Relaxed structures: BaSr

In BaSr, every Sr atom was replaced by Ca, Y or La. Each began in the structure of BaSr, and the atoms and the lattice relaxed within its symmetry.

BaSr (P-3m1), relaxed in PBEsol (our DFT code):
{"group": "P-3m1", "cell": {"a": 4.25, "c": 14.048}, "sites": [["Ba", "2d", "1/3", "2/3", 0.1273], ["Sr", "2d", "1/3", "2/3", 0.6225]]}

BaSr (P-3m1), relaxed in LDA (GPAW):
{"group": "P-3m1", "cell": {"a": 4.16, "c": 13.714}, "sites": [["Ba", "2d", "1/3", "2/3", 0.127], ["Sr", "2d", "1/3", "2/3", 0.6227]]}

BaSr (P-3m1), relaxed in r2SCAN-L (VASP):
{"group": "P-3m1", "cell": {"a": 4.377, "c": 14.427}, "sites": [["Ba", "2d", "1/3", "2/3", 0.1292], ["Sr", "2d", "1/3", "2/3", 0.621]]}

BaSr (P-3m1), relaxed in HSE06 (our DFT code):
{"group": "P-3m1", "cell": {"a": 4.456, "c": 14.604}, "sites": [["Ba", "2d", "1/3", "2/3", 0.1296], ["Sr", "2d", "1/3", "2/3", 0.6207]]}

BaSr (P-3m1), relaxed in HSE03+SOC (our DFT code):
{"group": "P-3m1", "cell": {"a": 4.441, "c": 14.571}, "sites": [["Ba", "2d", "1/3", "2/3", 0.1296], ["Sr", "2d", "1/3", "2/3", 0.6208]]}

BaCa (P-3m1), relaxed in PBEsol (our DFT code):
{"group": "P-3m1", "cell": {"a": 4.079, "c": 13.423}, "sites": [["Ba", "2d", "1/3", "2/3", 0.134], ["Ca", "2d", "1/3", "2/3", 0.6157]]}

BaCa (P-3m1), relaxed in LDA (GPAW):
{"group": "P-3m1", "cell": {"a": 3.996, "c": 13.135}, "sites": [["Ba", "2d", "1/3", "2/3", 0.1338], ["Ca", "2d", "1/3", "2/3", 0.6158]]}

BaCa (P-3m1), relaxed in r2SCAN (our DFT code):
{"group": "P-3m1", "cell": {"a": 4.2, "c": 13.895}, "sites": [["Ba", "2d", "1/3", "2/3", 0.1361], ["Ca", "2d", "1/3", "2/3", 0.6139]]}

BaCa (P-3m1), relaxed in r2SCAN-L (VASP):
{"group": "P-3m1", "cell": {"a": 4.176, "c": 13.698}, "sites": [["Ba", "2d", "1/3", "2/3", 0.1369], ["Ca", "2d", "1/3", "2/3", 0.6137]]}

BaCa (P-3m1), relaxed in HSE06 (our DFT code):
{"group": "P-3m1", "cell": {"a": 4.264, "c": 13.929}, "sites": [["Ba", "2d", "1/3", "2/3", 0.1367], ["Ca", "2d", "1/3", "2/3", 0.6136]]}

BaCa (P-3m1), relaxed in HSE03+SOC (our DFT code):
{"group": "P-3m1", "cell": {"a": 4.255, "c": 13.894}, "sites": [["Ba", "2d", "1/3", "2/3", 0.1367], ["Ca", "2d", "1/3", "2/3", 0.6137]]}

BaY (P-3m1), relaxed in PBEsol (our DFT code):
{"group": "P-3m1", "cell": {"a": 3.837, "c": 12.541}, "sites": [["Ba", "2d", "1/3", "2/3", 0.146], ["Y", "2d", "1/3", "2/3", 0.6044]]}

BaY (P-3m1), relaxed in LDA (GPAW):
{"group": "P-3m1", "cell": {"a": 3.776, "c": 12.337}, "sites": [["Ba", "2d", "1/3", "2/3", 0.1457], ["Y", "2d", "1/3", "2/3", 0.6045]]}

BaY (P-3m1), relaxed in r2SCAN (our DFT code):
{"group": "P-3m1", "cell": {"a": 3.943, "c": 12.964}, "sites": [["Ba", "2d", "1/3", "2/3", 0.1477], ["Y", "2d", "1/3", "2/3", 0.6026]]}

BaY (P-3m1), relaxed in HSE06 (our DFT code):
{"group": "P-3m1", "cell": {"a": 3.978, "c": 13.014}, "sites": [["Ba", "2d", "1/3", "2/3", 0.1471], ["Y", "2d", "1/3", "2/3", 0.6022]]}

BaY (P-3m1), relaxed in HSE03+SOC (our DFT code):
{"group": "P-3m1", "cell": {"a": 3.974, "c": 13.0}, "sites": [["Ba", "2d", "1/3", "2/3", 0.1471], ["Y", "2d", "1/3", "2/3", 0.6025]]}

BaLa (P-3m1), relaxed in LDA (GPAW):
{"group": "P-3m1", "cell": {"a": 3.891, "c": 12.645}, "sites": [["Ba", "2d", "1/3", "2/3", 0.1415], ["La", "2d", "1/3", "2/3", 0.6073]]}

BaLa (P-3m1), relaxed in r2SCAN (our DFT code):
{"group": "P-3m1", "cell": {"a": 4.103, "c": 13.324}, "sites": [["Ba", "2d", "1/3", "2/3", 0.1451], ["La", "2d", "1/3", "2/3", 0.604]]}

BaLa (P-3m1), relaxed in HSE06 (our DFT code):
{"group": "P-3m1", "cell": {"a": 4.147, "c": 13.458}, "sites": [["Ba", "2d", "1/3", "2/3", 0.1441], ["La", "2d", "1/3", "2/3", 0.605]]}

BaLa (P-3m1), relaxed in HSE03+SOC (our DFT code):
{"group": "P-3m1", "cell": {"a": 4.139, "c": 13.436}, "sites": [["Ba", "2d", "1/3", "2/3", 0.1436], ["La", "2d", "1/3", "2/3", 0.6054]]}

BaLa (P-3m1), held on the lattice of BaSr, relaxed in PBEsol (our DFT code):
{"group": "P-3m1", "cell": {"a": 4.25, "c": 14.05}, "sites": [["Ba", "2d", "1/3", "2/3", 0.1532], ["La", "2d", "1/3", "2/3", 0.5996]]}

BaLa (P-3m1), held on the lattice of BaSr, relaxed in LDA (GPAW):
{"group": "P-3m1", "cell": {"a": 4.16, "c": 13.715}, "sites": [["Ba", "2d", "1/3", "2/3", 0.1511], ["La", "2d", "1/3", "2/3", 0.6006]]}

BaLa (P-3m1), held on the lattice of BaSr, relaxed in r2SCAN (our DFT code):
{"group": "P-3m1", "cell": {"a": 4.406, "c": 14.587}, "sites": [["Ba", "2d", "1/3", "2/3", 0.1571], ["La", "2d", "1/3", "2/3", 0.5971]]}

BaLa (P-3m1), held on the lattice of BaSr, relaxed in HSE06 (our DFT code):
{"group": "P-3m1", "cell": {"a": 4.456, "c": 14.604}, "sites": [["Ba", "2d", "1/3", "2/3", 0.1573], ["La", "2d", "1/3", "2/3", 0.5981]]}

BaLa (P-3m1), held on the lattice of BaSr, relaxed in HSE03+SOC (our DFT code):
{"group": "P-3m1", "cell": {"a": 4.441, "c": 14.571}, "sites": [["Ba", "2d", "1/3", "2/3", 0.1555], ["La", "2d", "1/3", "2/3", 0.5988]]}
